Relaxed structures: MnGa4

In MnGa4, one Mn atom in 8 was replaced by Al or Pt. All runs used one cell of 40 atoms, in which the atoms and the lattice relaxed.

MnGa4 (Im-3m), spin-polarized, relaxed in r2SCAN:
{"group": "Im-3m", "cell": {"a": 5.569}, "sites": [["Ga", "8c", 0.25, 0.25, 0.25], ["Mn", "2a", 0, 0, 0]]}

MnGa4 (Im-3m), spin-polarized, relaxed in r2SCAN+rVV10:
{"group": "Im-3m", "cell": {"a": 5.548}, "sites": [["Ga", "8c", 0.25, 0.25, 0.25], ["Mn", "2a", 0, 0, 0]]}

Al substituting for Mn in MnGa4 (Im-3m), 1 in 8, spin-polarized, relaxed in r2SCAN:
{"group": "Im-3m", "cell": {"a": 11.228}, "sites": [["Al", "2a", 0, 0, 0], ["Ga", "16f", 0.1275, 0.1275, 0.1275], ["Ga", "48k", 0.1249, 0.1249, 0.3741], ["Mn", "6b", 0, 0, 0.5], ["Mn", "8c", 0.25, 0.25, 0.25]]}

Al substituting for Mn in MnGa4 (Im-3m), 1 in 8, spin-polarized, relaxed in PBEsol:
{"group": "Im-3m", "cell": {"a": 11.104}, "sites": [["Al", "2a", 0, 0, 0], ["Ga", "16f", 0.1272, 0.1272, 0.1272], ["Ga", "48k", 0.1246, 0.1246, 0.3739], ["Mn", "6b", 0, 0, 0.5], ["Mn", "8c", 0.25, 0.25, 0.25]]}

Al substituting for Mn in MnGa4 (Im-3m), 1 in 8, spin-polarized, relaxed in r2SCAN+rVV10:
{"group": "Im-3m", "cell": {"a": 11.183}, "sites": [["Al", "2a", 0, 0, 0], ["Ga", "16f", 0.1275, 0.1275, 0.1275], ["Ga", "48k", 0.1249, 0.1249, 0.3741], ["Mn", "6b", 0, 0, 0.5], ["Mn", "8c", 0.25, 0.25, 0.25]]}

Pt substituting for Mn in MnGa4 (Im-3m), 1 in 8, spin-polarized, relaxed in r2SCAN:
{"group": "Im-3m", "cell": {"a": 11.21}, "sites": [["Ga", "16f", 0.1288, 0.1288, 0.1288], ["Ga", "48k", 0.1249, 0.1249, 0.3751], ["Mn", "6b", 0, 0, 0.5], ["Mn", "8c", 0.25, 0.25, 0.25], ["Pt", "2a", 0, 0, 0]]}

Pt substituting for Mn in MnGa4 (Im-3m), 1 in 8, spin-polarized, relaxed in PBEsol:
{"group": "Im-3m", "cell": {"a": 11.098}, "sites": [["Ga", "16f", 0.129, 0.129, 0.129], ["Ga", "48k", 0.1245, 0.1245, 0.3751], ["Mn", "6b", 0, 0, 0.5], ["Mn", "8c", 0.25, 0.25, 0.25], ["Pt", "2a", 0, 0, 0]]}

Pt substituting for Mn in MnGa4 (Im-3m), 1 in 8, spin-polarized, relaxed in r2SCAN+rVV10:
{"group": "Im-3m", "cell": {"a": 11.166}, "sites": [["Ga", "16f", 0.1288, 0.1288, 0.1288], ["Ga", "48k", 0.1249, 0.1249, 0.3751], ["Mn", "6b", 0, 0, 0.5], ["Mn", "8c", 0.25, 0.25, 0.25], ["Pt", "2a", 0, 0, 0]]}
